Tetragonal SrZrNi2 from first principles

This crystal was built from SrZrPd2 (P4/mmm) by replacing Pd by Ni.

Structure relaxed by r2SCAN in our DFT code. Also run on that structure: RPA@r2SCAN (VASP). Relaxed separately: the hybrid HSE06 (our DFT code) and PBEsol (our DFT code).

Computing times, on virtual CPUs of a shared AMD EPYC server
Method | k-points | One run
r2SCAN (our DFT code) | 10×10×5 | 29 s on 1 CPU
r2SCAN (VASP) | 10×10×5 | not given
PBEsol (our DFT code) | 10×10×5 | 20 s on 1 CPU
r2SCAN (our DFT code, second run) | 10×10×5 | 23 s on 1 CPU
MS0 (VASP) | 10×10×5 | not given
HSE06 (our DFT code) | 8×8×4 | 47 s on 2 CPUs
RPA@r2SCAN (VASP) | n/a | not given
PBEsol+DMFT (w2dynamics) | 14×14×6 | not given
One run is the wall time to compute the 4-atom cell from scratch, at fixed geometry with those k-points, plus any analysis of its bands, orbitals and charges, which differs between methods. The RPA's time for a cell covers about twenty starts of its program, on the primitive cell and several k-meshes, which count as one run. DMFT's k-points and times are for primitive cells, which can have fewer atoms, and one run covers its bands and all the iterations of its loop.

The properties listed below are for a state with no moment on Ni. The RPA's numerical error is about 5 meV per atom in a crystal with a clear gap and 15 in one without, or at times three times that, so it doesn't resolve smaller differences. Its formation energies count from magnetic elements whose own energies can be 0.1 to 0.2 eV per atom off. The Fermi velocity is from interpolated bands, which at times puts it 10 to 20% too low. HSE06 tends to make a metal's bands too wide and its moments too large, so a GGA is often nearer to measurement. The density of states is a broadened average over interpolated bands, and can be 20% or more from the value at the Fermi level itself.

{"space_group": "P4/mmm (No. 123)", "abc_angstrom": [3.331, 3.331, 7.118], "angles": [90, 90, 90], "sites": [["Sr", "1a", 0, 0, 0], ["Zr", "1b", 0, 0, 0.5], ["Ni", "2h", 0.5, 0.5, 0.3203]]}

Property | r2SCAN | HSE06 | PBEsol | RPA@r2SCAN
Formation energy (eV/atom) | −0.138 | −0.137 | −0.173 | −0.142
Volume per atom (Å³) | 19.75 | 19.76 | 19.14 | n/a
Bulk modulus (GPa) | n/a | 72 | 75 | n/a
Density of states at E_F (states/eV per atom) | 0.64 | 0.52 | 0.66 | n/a
Shear modulus (GPa) | n/a | 34 | 36 | n/a
Debye temperature from elasticity (K) | n/a | 289 | 294 | n/a
Highest phonon at Γ (cm⁻¹) | 202 | 200 | 204 | n/a
Mean Fermi velocity (10⁵ m/s) | 3.9 | 4.4 | 3.6 | n/a

It has no band gap in r2SCAN, and the states at the Fermi level are mainly Zr d and Ni d. It has none in HSE06 either. Dynamical mean-field theory (PBEsol+DMFT in w2dynamics; U = 8.5 eV and J = 0.93 eV on Ni d) describes the paramagnet at 600 K. Such results depend on U and J. The paramagnet is a Fermi liquid. It has a mass enhancement of 1.1 and no large unscreened d moment.

At 0 K, r2SCAN finds no imaginary vibration at the zone centre.